Computed properties of Pb2GeSi (P-4m2)

Pb2GeSi was built from Sn2GeSi (P-4m2; itself made from Si by substitution) by replacing Sn by Pb.

Method
GPAW relaxed the cell in PBEsol, with GPAW's PBE PAW data sets, plane waves to 550 eV, Gaussian smearing of 0.1 eV. A copy was also relaxed with the machine-learned potential SevenNet-0.

Computing times, on virtual CPUs of a shared server
Method | k-points | One run
PBEsol (GPAW) | 10×10×7 | 2 min on 2 CPUs
SCAN (VASP) | 10×10×7 | not given
SevenNet-0 | n/a | under 1 s on 1 CPU
One run is the wall time to compute the 4-atom cell from scratch, at fixed geometry with those k-points, plus any analysis of its bands, orbitals and charges, which differs between methods.

The density of states is a broadened average over interpolated bands, and can be 20% or more from the value at the Fermi level itself.

Structure
data_Pb2GeSi
_symmetry_space_group_name_H-M 'P-4m2'
_symmetry_Int_Tables_number 115
_cell_length_a 4.414
_cell_length_b 4.414
_cell_length_c 6.244
_cell_angle_alpha 90
_cell_angle_beta 90
_cell_angle_gamma 90
loop_
_atom_site_label
_atom_site_fract_x
_atom_site_fract_y
_atom_site_fract_z
Si1 0.5 0.5 0
Ge1 0 0 0.5
Pb1 0.5 0 0.2452

Properties
Property | PBEsol | SevenNet-0
Formation energy (eV/atom) | 0.350 | 0.460
Volume per atom (Å³) | 30.42 | 32.64
Bulk modulus (GPa) | n/a | 43
Density of states within 0.4 eV of E_F (states/eV per atom) | 0.14 | n/a

It has no band gap in PBEsol.

Stability
At 0 K, SevenNet-0 finds no imaginary vibration in a supercell of 32 atoms. In PBEsol it is unstable against its elements.